Relaxed structures: Ti3MoSi4

The amount of Sn in Ti3MoSi4 was varied, by putting it in place of one Si atom (site 4 of 4) in cells of 32, 16 and 8 atoms. In each cell the atoms and the lattice relaxed.

Ti3MoSi4 (Pm), relaxed in PBEsol (VASP):
{"group": "Pm", "cell": {"a": 4.936, "b": 3.643, "c": 6.358, "beta": 90.57}, "sites": [["Mo", "1b", 0.1275, 0.5, 0.824], ["Si", "1a", 0.1452, 0, 0.5443], ["Si", "1a", 0.3567, 0, 0.0441], ["Si", "1b", 0.6468, 0.5, 0.9544], ["Si", "1b", 0.8545, 0.5, 0.4563], ["Ti", "1a", 0.6303, 0, 0.6746], ["Ti", "1a", 0.8678, 0, 0.1773], ["Ti", "1b", 0.3712, 0.5, 0.325]]}

Sn substituting for Si (site 4 of 4) in Ti3MoSi4 (Pm), 6.25% Sn, relaxed in PBEsol (VASP):
32
Lattice="-4.9353 0 6.3653 4.998 0 6.413 -4.9667 7.3726 -0.0238" pbc="T T T"
Mo -4.339 5.533 1.106
Ti -1.825 3.688 2.072
Si 0.722 0.01 2.911
Si -4.233 3.7 2.906
Si -5.65 5.533 3.424
Si -0.715 1.843 3.51
Ti -3.14 1.843 4.279
Ti 1.862 1.843 4.318
Ti -3.086 5.545 4.272
Ti -5.622 3.709 5.206
Ti -0.611 3.81 5.204
Ti -5.578 7.249 5.18
Si -8.194 7.321 6.043
Si 1.798 0.003 6.116
Si -3.227 3.738 6.067
Si 1.798 3.683 6.116
Sn -1.615 1.843 6.699
Si 3.269 1.843 6.671
Si -6.707 5.517 6.651
Si -1.741 5.542 6.675
Mo -4.351 1.843 7.513
Mo -4.307 5.526 7.496
Mo 0.859 1.843 7.62
Ti -1.82 3.787 8.524
Ti -6.787 7.272 8.5
Ti -1.794 7.371 8.461
Si -4.213 3.676 9.276
Si -4.201 7.359 9.295
Si -0.682 1.843 9.841
Si -5.619 5.526 9.814
Ti -3.054 5.514 10.661
Ti -5.591 7.35 11.595

Sn substituting for Si (site 4 of 4) in Ti3MoSi4 (Pm), 12.5% Sn, relaxed in PBEsol (VASP):
16
Lattice="-4.9792 3.748 -0.0311 4.9792 3.748 0.0311 -0.0407 3.748 -6.4076" pbc="T T T"
Si -1.806 5.622 -6.156
Sn -1.711 9.37 -6.096
Mo 0.515 5.622 -5.218
Mo 0.783 9.37 -5.178
Ti -1.865 3.908 -4.272
Ti -1.865 7.336 -4.272
Si 0.697 3.77 -3.475
Si 0.697 7.474 -3.475
Si 4.232 5.622 -3.032
Si -0.704 5.622 -2.809
Ti -3.199 5.622 -2.138
Ti 1.863 5.622 -2.101
Ti -0.68 3.594 -1.226
Ti -0.679 7.65 -1.226
Si -3.282 3.707 -0.323
Si 1.697 3.79 -0.292

Sn substituting for Si (site 4 of 4) in Ti3MoSi4 (Pm), 25% Sn, relaxed in PBEsol (VASP):
8
Lattice="0 -3.7107 0 -5.0413 0 -0.0143 -0.0171 0 -6.6979" pbc="T T T"
Sn -1.708 -1.855 -6.396
Mo -4.31 -1.855 -5.339
Ti -1.917 0 -4.366
Si -4.328 0 -3.625
Si -0.709 -1.855 -3.095
Ti -3.148 -1.855 -2.271
Ti -0.683 0 -1.405
Si -3.43 0 -0.352

Sn substituting for Si (site 4 of 4) in Ti3MoSi4 (Pm), 25% Sn, relaxed in r2SCAN (GPAW):
8
Lattice="0 -3.7298 0 -5.0603 0 -0.0158 -0.0189 0 -6.7732" pbc="T T T"
Sn -1.721 -1.865 -6.468
Mo -4.334 -1.865 -5.39
Ti -1.929 0 -4.413
Si -4.353 0 -3.673
Si -0.703 -1.865 -3.132
Ti -3.157 -1.865 -2.301
Ti -0.682 0 -1.427
Si -3.439 0 -0.352
